Relaxed structures from a DFT study of interstitial Ar in NbO2 (I41/a)

They can include metastable forms and reference structures, such as a clean host or a free molecule. Learned potentials proposed many of the starting structures, and made any amorphous part.

A periodic cell (1 Ar, 32 Nb and 64 O atoms, charge +1, net moment 1 μB), relaxed in HSE06:
97
Lattice="-6.8629 -6.8629 -2.9952 -6.8629 6.8629 -2.9952 0 0 -11.981" pbc="T T T"
Nb -11.871 -1.813 -16.558
O -11.918 0.218 -16.426
Nb -8.705 -2.197 -15.013
O -7.086 1.453 -15.016
O -10.603 -1.795 -14.904
O -10.029 1.701 -14.91
Nb -8.553 -5.072 -13.684
Nb -5.191 -1.544 -13.682
Nb -8.593 1.168 -13.651
O -8.633 -0.643 -13.479
O -11.952 0.338 -13.501
O -5.203 0.351 -13.517
O -4.979 3.096 -13.497
Ar -7.462 3.427 -13.505
O -5.098 -3.574 -13.396
Nb -12.02 -1.562 -13.278
O -8.598 -3.116 -13.249
O -3.797 -1.492 -12.209
Nb -5.274 -5.106 -12.131
Nb -1.634 -1.594 -12.075
O -9.906 1.683 -12.081
O -10.599 -1.709 -11.993
O -6.528 -1.712 -12.007
O -7.181 1.452 -11.989
O -3.277 1.645 -12.026
O -7.163 -5.106 -11.932
O -6.54 5.271 -11.877
Nb -5.222 1.665 -11.792
Nb -11.845 1.754 -11.818
Nb -8.346 -1.743 -11.746
O -8.537 3.672 -10.666
O -11.983 0.202 -10.551
O -5.09 -3.718 -10.496
Nb -4.592 -1.856 -10.471
O -8.605 -0.275 -10.502
O -1.629 -0.16 -10.458
O -5.058 0.16 -10.468
O -5.181 3.218 -10.521
O -8.561 -3.117 -10.45
O -2.695 -2.385 -10.422
Nb -8.568 -5.1 -10.295
Nb -8.555 1.753 -10.337
O -6.363 -1.72 -9.239
Nb -4.986 1.709 -9.152
O -7.019 -5.157 -9.036
O -10.43 -1.711 -8.969
O -10.098 1.762 -8.995
O -7.048 1.758 -8.98
O -6.538 5.148 -9.028
Nb -1.653 -1.559 -8.856
O -3.092 1.731 -8.937
Nb -8.346 -1.675 -8.831
O -3.888 -1.499 -8.705
Nb -11.954 -1.529 -7.665
Nb -8.583 1.877 -7.675
O -5.192 -3.588 -7.495
O -8.517 -3.279 -7.531
Nb -5.531 -1.53 -7.496
O -8.583 -0.077 -7.49
O -11.954 0.37 -7.489
O -5.135 3.113 -7.493
O -8.577 3.823 -7.452
O -1.727 -0.194 -7.429
O -5.281 0.361 -7.441
Nb -5.084 5.014 -7.315
Nb -8.499 -1.695 -6.304
Nb -5.273 -5.139 -6.174
Nb -1.942 -1.755 -6.09
O -10.573 -1.711 -6.121
O -7.174 -5.166 -5.983
O -3.791 -1.734 -6.024
O -3.228 1.743 -6.002
O -9.935 1.783 -5.983
O -7.215 1.75 -5.95
O -6.627 5.171 -6.031
O -6.567 -1.704 -5.826
Nb -5.301 1.75 -5.81
Nb -11.867 1.755 -5.802
Nb -8.569 5.123 -5.729
O -8.647 -3.095 -4.757
O -5.124 0.183 -4.571
Nb -1.686 1.565 -4.642
O -5.107 -3.753 -4.54
O -8.677 -0.448 -4.53
O -1.707 -0.376 -4.55
O -5.196 3.252 -4.423
O -8.52 3.661 -4.359
Nb -8.557 -5 -4.278
Nb -5.185 -1.864 -4.308
Nb -8.595 1.43 -4.349
Nb -4.958 1.691 -3.168
O -6.495 5.297 -3.052
O -6.958 -5.065 -3.045
O -6.755 -1.805 -3.019
O -3.639 -1.68 -3.029
O -3.075 1.641 -3.023
O -1.653 -0.174 -1.485

A periodic cell (1 Ar, 32 Nb and 64 O atoms, charge +2), relaxed in DD-RSH-CAM:
97
Lattice="-6.8629 -6.8629 -2.9952 -6.8629 6.8629 -2.9952 0 0 -11.981" pbc="T T T"
Nb -11.821 -1.788 -16.673
O -11.916 0.224 -16.411
O -6.954 -5.058 -15.013
Nb -8.695 -2.188 -15.013
O -10.659 -1.796 -15.026
O -7.092 1.462 -14.999
O -10.001 1.718 -14.922
Nb -8.558 -5.085 -13.689
Nb -5.204 -1.562 -13.675
Nb -8.595 1.151 -13.65
O -8.673 -0.66 -13.488
O -11.941 0.338 -13.509
O -5.201 0.337 -13.518
O -5.018 3.149 -13.509
Ar -7.508 3.419 -13.492
O -5.093 -3.583 -13.37
O -8.642 -3.115 -13.266
Nb -12.044 -1.563 -13.307
O -3.799 -1.494 -12.204
Nb -5.28 -5.107 -12.118
Nb -1.728 -1.595 -12.077
O -9.909 1.68 -12.081
O -3.277 1.662 -12.056
O -10.646 -1.717 -12.006
O -6.564 -1.713 -12.034
O -7.176 1.45 -11.987
O -7.156 -5.096 -11.944
O -6.541 5.261 -11.888
Nb -8.367 -1.756 -11.757
Nb -5.22 1.662 -11.795
Nb -11.844 1.751 -11.814
O -11.982 0.207 -10.552
O -8.539 3.673 -10.627
O -5.09 -3.713 -10.496
O -8.56 -3.12 -10.453
Nb -4.607 -1.851 -10.45
O -8.612 -0.294 -10.511
O -1.634 -0.154 -10.469
O -5.054 0.162 -10.472
O -5.17 3.213 -10.524
O -2.718 -2.355 -10.402
Nb -8.571 -5.104 -10.289
Nb -8.553 1.738 -10.339
O -6.373 -1.713 -9.231
Nb -4.987 1.712 -9.155
O -7.027 -5.155 -9.031
O -10.453 -1.722 -8.975
O -10.084 1.744 -8.981
O -7.056 1.745 -8.977
O -6.513 5.165 -9.042
O -3.103 1.728 -8.933
Nb -8.349 -1.682 -8.829
Nb -1.636 -1.57 -8.849
O -3.908 -1.507 -8.697
Nb -11.98 -1.539 -7.676
Nb -8.577 1.874 -7.67
O -5.19 -3.597 -7.486
O -8.517 -3.274 -7.518
Nb -5.514 -1.523 -7.499
O -1.708 -0.19 -7.453
O -8.573 -0.09 -7.48
O -11.951 0.347 -7.455
O -5.144 3.123 -7.494
O -8.579 3.826 -7.475
O -5.281 0.358 -7.426
Nb -5.082 5.016 -7.317
Nb -8.424 -1.697 -6.302
Nb -5.262 -5.141 -6.175
O -10.562 -1.694 -6.058
Nb -1.956 -1.738 -6.093
O -7.159 -5.166 -5.982
O -3.792 -1.718 -6.02
O -3.222 1.744 -6.001
O -9.928 1.785 -5.965
O -6.616 5.173 -6.047
O -7.2 1.758 -5.945
O -6.536 -1.716 -5.825
Nb -11.864 1.764 -5.817
Nb -5.293 1.752 -5.81
Nb -8.581 5.135 -5.741
O -8.645 -3.09 -4.75
O -5.128 0.188 -4.565
Nb -1.685 1.571 -4.637
O -5.094 -3.75 -4.54
O -8.651 -0.448 -4.546
O -1.71 -0.372 -4.55
O -5.171 3.258 -4.402
O -8.465 3.699 -4.356
Nb -8.548 -5.001 -4.279
Nb -5.173 -1.862 -4.302
Nb -8.583 1.418 -4.346
Nb -4.96 1.688 -3.163
O -6.759 -1.829 -3.03
O -3.64 -1.689 -3.017
O -3.084 1.644 -3.01
O -6.454 5.267 -2.944
O -1.592 -0.186 -1.476

A periodic cell (1 Ar, 32 Nb and 64 O atoms), relaxed in DD-RSH-CAM:
97
Lattice="-6.8629 -6.8629 -2.9952 -6.8629 6.8629 -2.9952 0 0 -11.981" pbc="T T T"
O -12.028 0.169 -16.444
O -10.623 -1.713 -14.996
O -10.129 1.736 -14.966
O -6.963 1.796 -15.014
Nb -8.702 4.844 -14.976
Nb -8.73 -1.695 -14.806
Nb -5.15 -1.574 -13.654
Nb -8.529 1.907 -13.746
O -8.555 -0.135 -13.565
Nb -5.137 4.981 -13.646
O -8.5 -3.209 -13.495
O -5.122 0.34 -13.493
O -5.088 3.083 -13.466
O -5.201 -3.616 -13.444
O -11.984 0.294 -13.447
Nb -12.043 -1.597 -13.336
O -8.511 3.846 -13.322
Nb -8.465 -1.621 -12.22
O -9.946 1.893 -12.203
Nb -5.258 -5.155 -12.133
O -3.701 -1.86 -12.041
O -10.521 -1.836 -12.025
O -7.154 1.714 -12
O -3.115 1.784 -12.049
O -6.522 5.14 -11.989
O -7.173 -5.152 -11.941
O -6.555 -1.616 -11.932
Nb -5.283 1.689 -11.853
Nb -11.848 1.688 -11.751
Nb -8.435 5.228 -11.783
O -9.017 -0.171 -10.809
O -4.724 0.179 -10.679
Nb -1.615 1.563 -10.696
O -8.566 -3.036 -10.64
O -1.672 -0.342 -10.563
O -5.1 -3.751 -10.508
Nb -9.085 1.648 -10.477
O -5.094 3.188 -10.511
O -8.742 3.714 -10.548
O -12.012 0.063 -10.424
Nb -8.501 -4.961 -10.253
Nb -5.135 -1.88 -10.327
Ar -6.918 0.141 -9.608
Nb -12.006 1.658 -9.161
Nb -4.808 1.676 -9.169
O -2.99 1.753 -9.065
O -10.571 -1.879 -8.993
O -3.614 -1.715 -9.037
O -6.7 5.085 -8.96
O -6.974 -5.109 -8.937
Nb -8.727 -2.225 -8.878
O -6.666 -2.147 -8.914
O -7.599 2.23 -8.888
O -10.022 1.638 -8.718
Nb -8.551 -5.019 -7.677
Nb -5.124 -1.676 -7.659
Nb -5.144 4.998 -7.697
O -5.175 3.013 -7.559
O -8.548 -0.549 -7.474
O -1.73 -0.112 -7.48
O -11.991 0.26 -7.481
O -5.166 0.324 -7.533
O -5.046 -3.603 -7.376
Nb -8.574 2.152 -7.397
O -8.715 3.996 -7.385
Nb -11.971 -1.622 -7.293
O -8.594 -3.121 -7.168
Nb -1.872 -1.635 -6.204
O -3.275 1.695 -6.061
O -7.16 -5.192 -6.042
O -6.496 -1.699 -5.985
O -3.763 -1.652 -5.979
O -7.255 1.734 -6.049
O -6.539 5.16 -6.001
O -10.467 -1.723 -5.95
Nb -8.388 -1.466 -5.903
O -9.997 1.747 -5.949
Nb -5.169 1.675 -5.881
Nb -11.934 1.698 -5.786
O -8.565 3.882 -4.73
O -1.701 -0.249 -4.55
O -5.184 0.192 -4.553
O -5.15 3.211 -4.597
O -5.105 -3.753 -4.505
O -8.524 -3.063 -4.465
O -8.553 -0.243 -4.457
Nb -8.537 -4.969 -4.408
Nb -5.124 -1.871 -4.313
Nb -8.585 1.935 -4.298
O -7.011 -5.142 -3.165
Nb -4.991 1.703 -3.207
O -6.656 -1.687 -3.041
O -3.633 -1.604 -2.977
Nb -1.523 -1.354 -2.998
O -3.054 1.676 -2.979
O -6.655 5.064 -3.025
O -1.689 -0.328 -1.451

A periodic cell (1 Ar, 32 Nb and 64 O atoms, charge -2), relaxed in DD-RSH-CAM:
97
Lattice="-6.8629 -6.8629 -2.9952 -6.8629 6.8629 -2.9952 0 0 -11.981" pbc="T T T"
Nb -11.895 -1.781 -16.708
O -11.96 0.194 -16.423
Nb -8.703 -2.168 -15
O -10.559 -1.789 -15
O -7.014 1.387 -15.023
O -10.086 1.611 -14.904
Nb -8.553 -5.053 -13.691
Nb -5.184 -1.544 -13.694
Nb -8.607 1.196 -13.649
Ar -7.51 3.399 -13.61
O -8.567 -0.649 -13.481
O -11.98 0.303 -13.493
O -5.171 0.353 -13.471
O -5.027 3.133 -13.509
O -5.101 -3.59 -13.403
O -8.543 -3.104 -13.26
Nb -11.981 -1.587 -13.271
O -3.825 -1.495 -12.199
Nb -5.272 -5.122 -12.129
Nb -1.756 -1.576 -12.098
O -9.944 1.617 -12.067
O -10.444 -1.733 -11.966
O -6.482 -1.717 -11.999
O -7.177 1.498 -11.975
O -3.285 1.683 -12.021
O -7.165 -5.128 -11.931
O -6.608 5.247 -11.928
Nb -11.888 1.724 -11.803
Nb -5.232 1.682 -11.799
Nb -8.332 -1.724 -11.716
O -8.583 3.668 -10.72
O -5.106 -3.73 -10.494
Nb -4.653 -1.869 -10.469
O -8.58 -0.247 -10.475
O -1.676 -0.151 -10.483
O -5.074 0.183 -10.465
O -5.176 3.237 -10.541
O -8.542 -3.122 -10.437
O -2.737 -2.377 -10.413
O -11.989 0.198 -10.424
Nb -8.564 -5.107 -10.275
Nb -8.571 1.775 -10.325
O -6.425 -1.721 -9.226
Nb -4.991 1.726 -9.141
O -7.006 -5.206 -9.035
O -10.546 -1.704 -8.955
O -10.105 1.781 -8.983
O -7.046 1.807 -8.978
O -6.646 5.101 -8.985
Nb -1.627 -1.548 -8.873
O -3.112 1.764 -8.945
Nb -8.47 -1.665 -8.818
O -3.957 -1.506 -8.73
Nb -8.581 1.871 -7.674
Nb -5.095 5.029 -7.638
O -5.204 -3.594 -7.492
O -8.525 -3.255 -7.529
Nb -5.534 -1.535 -7.515
O -8.576 -0.061 -7.476
O -11.947 0.379 -7.476
O -5.289 0.364 -7.465
Nb -11.936 -1.536 -7.416
O -1.773 -0.219 -7.443
O -5.131 3.117 -7.446
O -8.6 3.822 -7.415
Nb -8.407 -1.683 -6.276
Nb -5.284 -5.123 -6.155
Nb -1.908 -1.767 -6.089
O -10.441 -1.7 -6.097
O -7.183 -5.151 -5.98
O -3.778 -1.752 -6.039
O -3.249 1.72 -6.007
O -9.947 1.773 -5.962
O -6.5 5.159 -5.981
O -7.209 1.746 -5.946
O -6.492 -1.723 -5.825
Nb -5.286 1.738 -5.807
Nb -11.857 1.752 -5.808
Nb -8.433 5.14 -5.778
O -8.57 -3.09 -4.745
O -8.633 -0.419 -4.567
O -5.068 0.166 -4.599
Nb -1.71 1.587 -4.648
O -5.092 -3.749 -4.506
O -1.694 -0.396 -4.542
O -5.187 3.231 -4.427
O -8.517 3.68 -4.372
Nb -8.564 -4.99 -4.285
Nb -5.113 -1.836 -4.288
Nb -8.577 1.463 -4.306
Nb -4.998 1.675 -3.156
O -6.606 5.304 -3.06
O -6.968 -5.08 -3.047
O -6.706 -1.793 -3.05
O -3.597 -1.692 -2.966
O -3.079 1.647 -3.02
O -1.657 -0.164 -1.504

A periodic cell (1 Ar, 32 Nb and 64 O atoms, charge +1, net moment 1 μB), relaxed in DD-RSH-CAM:
97
Lattice="-6.8629 -6.8629 -2.9952 -6.8629 6.8629 -2.9952 0 0 -11.981" pbc="T T T"
Nb -11.87 -1.812 -16.562
O -11.924 0.222 -16.427
Nb -8.701 -2.192 -15.008
O -7.098 1.46 -15.016
O -10.598 -1.799 -14.916
O -10.018 1.698 -14.911
Nb -8.551 -5.075 -13.684
Nb -5.193 -1.553 -13.679
Nb -8.594 1.159 -13.648
O -8.637 -0.646 -13.472
O -11.948 0.331 -13.503
O -5.201 0.345 -13.519
O -4.99 3.1 -13.503
Ar -7.476 3.423 -13.502
O -5.102 -3.584 -13.392
O -8.599 -3.114 -13.254
Nb -12.015 -1.565 -13.279
O -3.808 -1.503 -12.203
Nb -5.273 -5.109 -12.128
Nb -1.633 -1.584 -12.079
O -9.909 1.678 -12.079
O -10.612 -1.711 -11.99
O -6.542 -1.712 -12.021
O -7.175 1.457 -11.985
O -3.273 1.654 -12.031
O -7.153 -5.101 -11.931
O -6.54 5.263 -11.874
Nb -5.216 1.662 -11.793
Nb -11.847 1.751 -11.816
Nb -8.347 -1.748 -11.746
O -8.538 3.674 -10.653
O -5.076 -3.715 -10.497
O -8.557 -3.123 -10.453
Nb -4.59 -1.854 -10.464
O -8.598 -0.279 -10.506
O -1.619 -0.146 -10.457
O -11.983 0.207 -10.548
O -5.053 0.163 -10.467
O -5.175 3.21 -10.522
O -2.687 -2.345 -10.418
Nb -8.569 -5.102 -10.292
Nb -8.553 1.75 -10.34
O -6.369 -1.718 -9.229
Nb -4.987 1.709 -9.15
O -7.022 -5.156 -9.037
O -10.44 -1.712 -8.968
O -10.09 1.759 -8.991
O -7.054 1.757 -8.978
O -6.523 5.153 -9.034
Nb -1.638 -1.56 -8.852
O -3.099 1.732 -8.936
Nb -8.358 -1.679 -8.833
O -3.9 -1.513 -8.703
Nb -11.959 -1.531 -7.66
Nb -8.582 1.871 -7.673
O -5.194 -3.596 -7.493
O -8.518 -3.276 -7.528
Nb -5.529 -1.53 -7.499
O -8.577 -0.083 -7.49
O -11.957 0.365 -7.486
O -5.137 3.117 -7.487
O -8.578 3.822 -7.464
O -1.72 -0.192 -7.44
O -5.282 0.356 -7.439
Nb -5.089 5.015 -7.312
Nb -8.5 -1.696 -6.302
Nb -5.269 -5.139 -6.171
O -10.575 -1.711 -6.121
Nb -1.95 -1.746 -6.087
O -7.168 -5.165 -5.986
O -3.789 -1.728 -6.023
O -3.222 1.739 -6.002
O -9.938 1.78 -5.981
O -6.629 5.169 -6.029
O -7.21 1.749 -5.945
O -6.564 -1.707 -5.834
Nb -5.299 1.748 -5.81
Nb -11.869 1.756 -5.806
Nb -8.573 5.127 -5.734
O -8.642 -3.093 -4.748
O -1.708 -0.37 -4.558
O -5.129 0.187 -4.572
Nb -1.684 1.572 -4.641
O -5.107 -3.748 -4.54
O -8.671 -0.442 -4.543
O -5.193 3.244 -4.421
O -8.522 3.679 -4.362
Nb -8.554 -5 -4.278
Nb -5.186 -1.86 -4.308
Nb -8.596 1.424 -4.349
Nb -4.957 1.689 -3.165
O -6.501 5.29 -3.052
O -6.96 -5.062 -3.049
O -6.752 -1.805 -3.021
O -3.643 -1.685 -3.029
O -3.08 1.645 -3.029
O -1.656 -0.174 -1.49

A periodic cell (32 Nb and 64 O atoms), relaxed in HSE06:
96
Lattice="-6.8629 -6.8629 -2.9952 -6.8629 6.8629 -2.9952 0 0 -11.981" pbc="T T T"
O -11.983 0.198 -16.448
O -6.976 -5.061 -15.021
Nb -8.74 -2.078 -14.987
O -10.684 -1.817 -14.983
O -7.046 1.585 -14.93
O -10.087 1.669 -14.92
Nb -8.571 -5.083 -13.671
Nb -5.189 -1.581 -13.692
Nb -8.558 1.725 -13.62
Nb -5.2 4.969 -13.569
O -12.022 0.33 -13.505
O -5.178 0.298 -13.474
O -5.179 3.071 -13.484
O -8.48 3.605 -13.46
O -5.124 -3.605 -13.404
O -8.61 -0.471 -13.449
Nb -12.086 -1.569 -13.318
O -8.634 -3.08 -13.248
O -3.743 -1.696 -12.214
Nb -5.276 -5.145 -12.149
O -7.173 -5.082 -11.951
O -10.695 -1.699 -12.027
O -6.484 -1.708 -11.98
Nb -1.783 -1.712 -11.982
O -7.21 1.584 -11.976
O -9.967 1.657 -11.99
O -3.307 1.704 -12.021
O -6.481 5.148 -12.008
Nb -8.335 -1.605 -11.921
Nb -11.884 1.718 -11.798
Nb -5.268 1.676 -11.796
O -8.564 3.644 -10.618
O -5.025 -3.726 -10.481
O -8.568 -3.071 -10.508
Nb -4.678 -1.861 -10.487
O -8.589 -0.322 -10.481
O -1.651 -0.188 -10.491
O -5.068 0.138 -10.481
O -12.037 0.17 -10.529
O -5.19 3.208 -10.502
Nb -8.582 -5.053 -10.333
Nb -8.584 1.728 -10.305
O -6.397 -1.72 -9.193
Nb -5.01 1.696 -9.159
O -7.05 -5.145 -9.048
O -10.471 -1.739 -8.956
Nb -1.831 -1.68 -8.972
O -10.125 1.728 -8.978
O -7.064 1.721 -8.965
O -3.118 1.739 -8.967
O -6.583 5.147 -9.05
Nb -8.384 -1.711 -8.791
O -3.836 -1.722 -8.725
Nb -8.6 1.904 -7.655
Nb -11.987 -1.57 -7.647
O -1.714 -0.185 -7.587
O -5.236 -3.622 -7.472
O -8.57 -3.306 -7.473
Nb -5.544 -1.574 -7.469
O -8.601 -0.094 -7.508
O -11.997 0.321 -7.463
O -5.244 0.302 -7.478
O -5.174 3.099 -7.51
O -8.598 3.833 -7.488
Nb -5.11 4.987 -7.309
Nb -8.52 -1.692 -6.27
Nb -5.313 -5.172 -6.16
Nb -1.946 -1.702 -6.165
O -3.267 1.723 -6.063
O -7.203 -5.189 -5.969
O -10.668 -1.726 -5.978
O -3.808 -1.722 -6.017
O -7.208 1.738 -5.993
O -9.944 1.773 -5.979
O -6.639 5.143 -6.023
O -6.581 -1.697 -5.812
Nb -11.884 1.729 -5.805
Nb -5.296 1.712 -5.813
O -8.66 -3.062 -4.7
Nb -1.734 1.569 -4.661
O -5.122 -3.774 -4.552
O -5.154 0.157 -4.552
O -1.733 -0.353 -4.522
O -8.64 -0.396 -4.444
O -5.172 3.229 -4.444
O -8.515 3.615 -4.394
Nb -8.582 -5.006 -4.264
Nb -5.187 -1.894 -4.31
Nb -8.585 1.508 -4.325
Nb -5.012 1.672 -3.176
O -6.75 -1.84 -3.009
O -3.64 -1.7 -3.035
O -3.119 1.649 -2.97
O -6.528 5.139 -2.956
Nb -1.717 -1.717 -2.688
O -1.65 -0.195 -1.391

A periodic cell (32 Nb and 64 O atoms), relaxed in DD-RSH-CAM:
96
Lattice="-6.8629 -6.8629 -2.9952 -6.8629 6.8629 -2.9952 0 0 -11.981" pbc="T T T"
O -11.982 0.192 -16.485
Nb -8.468 5.179 -15.096
O -7.002 -5.08 -14.997
O -10.645 -1.812 -15.007
Nb -8.671 -2.051 -14.945
O -10.108 1.649 -14.914
O -7.073 1.633 -14.9
Nb -5.151 -1.608 -13.636
Nb -8.597 1.853 -13.615
O -8.629 -0.482 -13.473
O -12.109 0.278 -13.525
O -5.159 0.278 -13.466
O -5.178 3.094 -13.517
O -8.58 3.73 -13.485
Nb -5.015 4.972 -13.548
O -5.105 -3.62 -13.379
O -8.645 -3.12 -13.248
Nb -5.31 -5.174 -12.157
O -6.482 5.169 -12.145
O -7.202 -5.112 -11.98
O -10.775 -1.715 -12.003
O -6.551 -1.717 -11.993
O -3.722 -1.716 -11.969
Nb -8.448 -1.609 -11.961
O -9.988 1.646 -12.024
O -7.251 1.625 -12.021
O -3.336 1.734 -12.027
Nb -11.913 1.681 -11.798
Nb -5.298 1.673 -11.818
Nb -8.437 5.205 -11.773
Nb -1.747 1.719 -10.681
O -8.584 3.587 -10.57
O -5.118 -3.776 -10.504
O -8.594 -3.048 -10.503
Nb -4.904 -1.892 -10.451
O -8.603 -0.34 -10.494
O -1.709 -0.255 -10.508
O -12.01 0.187 -10.478
O -5.173 0.176 -10.498
O -5.284 3.227 -10.54
Nb -5.43 5.257 -10.364
Nb -8.611 -5.016 -10.316
Nb -8.615 1.694 -10.313
O -6.457 -1.728 -9.193
Nb -5.04 1.709 -9.171
O -7.067 -5.126 -9.044
O -3.741 -1.727 -8.992
O -7.093 1.716 -8.952
O -3.158 1.75 -8.982
O -10.443 -1.727 -8.941
O -10.129 1.718 -8.942
Nb -8.399 -1.703 -8.773
O -6.534 5.148 -8.792
Nb -11.983 -1.562 -7.61
Nb -8.61 1.89 -7.645
O -5.188 -3.622 -7.536
O -8.533 -3.268 -7.451
Nb -5.38 -1.581 -7.454
O -8.574 -0.109 -7.469
O -1.743 -0.102 -7.536
O -12.01 0.324 -7.467
O -5.211 0.295 -7.524
O -5.162 3.076 -7.474
O -8.586 3.797 -7.471
Nb -5.057 4.967 -7.312
Nb -5.308 -5.147 -6.171
Nb -8.431 -1.681 -6.24
Nb -1.757 -1.692 -6.183
O -6.59 5.145 -6.066
O -10.584 -1.718 -5.999
O -3.775 -1.724 -6.033
O -7.209 1.727 -5.967
O -3.268 1.746 -6.019
O -9.953 1.752 -5.958
O -7.195 -5.158 -5.95
O -6.486 -1.704 -5.816
Nb -11.892 1.732 -5.818
Nb -5.305 1.709 -5.806
Nb -8.516 5.148 -5.754
O -8.614 -3.042 -4.663
Nb -1.734 1.585 -4.649
O -5.114 -3.767 -4.528
O -1.717 -0.31 -4.506
O -5.151 0.166 -4.526
O -8.597 -0.386 -4.437
O -5.182 3.229 -4.448
O -8.558 3.631 -4.428
Nb -8.598 -4.991 -4.264
Nb -5.106 -1.881 -4.298
Nb -8.598 1.51 -4.308
Nb -5.027 1.678 -3.173
O -6.685 -1.83 -2.989
O -3.597 -1.701 -3.003
O -3.133 1.695 -2.968
O -6.514 5.137 -2.939
O -1.703 -0.182 -1.443

A periodic cell (1 Ar, 32 Nb and 64 O atoms, charge -2), relaxed in HSE06:
97
Lattice="-6.8629 -6.8629 -2.9952 -6.8629 6.8629 -2.9952 0 0 -11.981" pbc="T T T"
Nb -11.899 -1.787 -16.709
O -11.96 0.189 -16.413
Nb -8.705 -2.168 -14.989
O -10.569 -1.794 -14.996
O -10.107 1.627 -14.907
Nb -8.551 -5.051 -13.69
Nb -5.179 -1.541 -13.694
Nb -8.606 1.23 -13.676
Ar -7.498 3.397 -13.611
O -8.553 -0.665 -13.481
O -11.986 0.306 -13.493
O -5.171 0.347 -13.474
O -5.019 3.13 -13.501
O -5.103 -3.586 -13.404
Nb -11.984 -1.584 -13.27
O -8.542 -3.111 -13.24
O -3.812 -1.489 -12.203
Nb -5.282 -5.125 -12.123
Nb -1.758 -1.581 -12.105
O -10.44 -1.729 -11.968
O -6.46 -1.721 -11.977
O -7.171 1.49 -11.966
O -9.957 1.618 -12.039
O -3.284 1.674 -12.022
O -7.17 -5.129 -11.935
O -6.602 5.247 -11.934
Nb -11.889 1.719 -11.796
Nb -5.239 1.679 -11.795
Nb -8.321 -1.704 -11.737
O -8.585 3.666 -10.73
O -5.109 -3.733 -10.487
Nb -4.652 -1.872 -10.467
O -8.574 -0.245 -10.475
O -1.659 -0.158 -10.495
O -5.071 0.175 -10.464
O -5.176 3.24 -10.54
O -8.547 -3.084 -10.442
O -2.735 -2.404 -10.412
O -12.001 0.191 -10.425
Nb -8.579 -5.101 -10.271
Nb -8.582 1.776 -10.327
O -6.425 -1.716 -9.23
Nb -4.991 1.725 -9.144
O -6.99 -5.188 -9.043
O -10.541 -1.699 -8.956
O -10.116 1.777 -8.983
O -7.05 1.801 -8.991
O -3.113 1.755 -8.959
O -6.651 5.092 -8.985
Nb -1.629 -1.545 -8.872
Nb -8.457 -1.655 -8.804
O -3.944 -1.498 -8.72
Nb -8.583 1.879 -7.674
Nb -5.091 5.024 -7.644
O -5.208 -3.587 -7.491
O -8.509 -3.258 -7.535
Nb -5.543 -1.534 -7.508
O -8.579 -0.051 -7.47
O -11.955 0.38 -7.476
O -5.302 0.368 -7.465
O -5.141 3.111 -7.455
Nb -11.931 -1.534 -7.417
O -1.762 -0.234 -7.417
O -8.587 3.822 -7.413
Nb -8.41 -1.678 -6.275
Nb -5.294 -5.122 -6.158
Nb -1.914 -1.785 -6.098
O -10.437 -1.691 -6.092
O -7.187 -5.157 -5.976
O -3.791 -1.759 -6.042
O -3.281 1.73 -6.02
O -9.946 1.779 -5.975
O -7.214 1.755 -5.96
O -6.494 5.16 -5.988
O -6.497 -1.718 -5.815
Nb -11.857 1.749 -5.798
Nb -5.287 1.738 -5.804
Nb -8.427 5.148 -5.782
O -8.581 -3.083 -4.743
Nb -1.708 1.59 -4.674
O -5.075 0.158 -4.591
O -5.092 -3.756 -4.507
O -8.626 -0.428 -4.529
O -1.703 -0.405 -4.548
O -5.199 3.242 -4.432
O -8.511 3.675 -4.37
Nb -8.564 -4.983 -4.289
Nb -5.11 -1.847 -4.294
Nb -8.577 1.463 -4.312
Nb -4.988 1.676 -3.161
O -6.961 -5.078 -3.05
O -6.7 -1.811 -3.05
O -6.988 1.37 -3.053
O -6.601 5.314 -3.052
O -3.593 -1.7 -2.969
O -3.078 1.654 -3.008
O -1.654 -0.16 -1.504
